Trigonal Mg2SbBr from first principles

This crystal was modelled from Mg2PBr (R-3m; itself made from MgS by substitution) by replacing P by Sb.

PBE: plane-wave DFT (VASP), gave the structure
MACE-MPA-0: machine-learned potential, relaxed for itself

Computing times, on virtual CPUs of a shared server
Method | k-points | One run
PBE (VASP) | 11×11×11 | 3.6 min on 1 CPU
MACE-MPA-0 | n/a | under 1 s on 1 CPU
One run is the wall time to compute the 4-atom cell from scratch, at fixed geometry with those k-points, plus any analysis of its bands, orbitals and charges, which differs between methods.

A machine-learned potential finds that this structure, once disturbed, distorts and gains at least 70 meV per atom. The density of states is a broadened average over interpolated bands, and can be 20% or more from the value at the Fermi level itself. The formation energy's elemental references include the Br2 molecule.

Property | PBE | MACE-MPA-0
Formation energy (eV/atom) | −0.661 | −0.708
Volume per atom (Å³) | 27.17 | 26.62
Density of states at E_F (states/eV per atom) | 0.07 | n/a

It has no band gap in PBE, and the states at the Fermi level are mainly Sb p and Mg s.

At 0 K, MACE-MPA-0 finds it unstable, with imaginary vibration at the zone centre (down to 46i cm⁻¹).

data_Mg2SbBr
_symmetry_space_group_name_H-M 'R-3m'
_symmetry_Int_Tables_number 166
_cell_length_a 4.325
_cell_length_b 4.325
_cell_length_c 20.124
_cell_angle_alpha 90
_cell_angle_beta 90
_cell_angle_gamma 120
loop_
_atom_site_label
_atom_site_fract_x
_atom_site_fract_y
_atom_site_fract_z
Mg1 0 0 0.2659
Sb1 0 0 0
Br1 0 0 0.5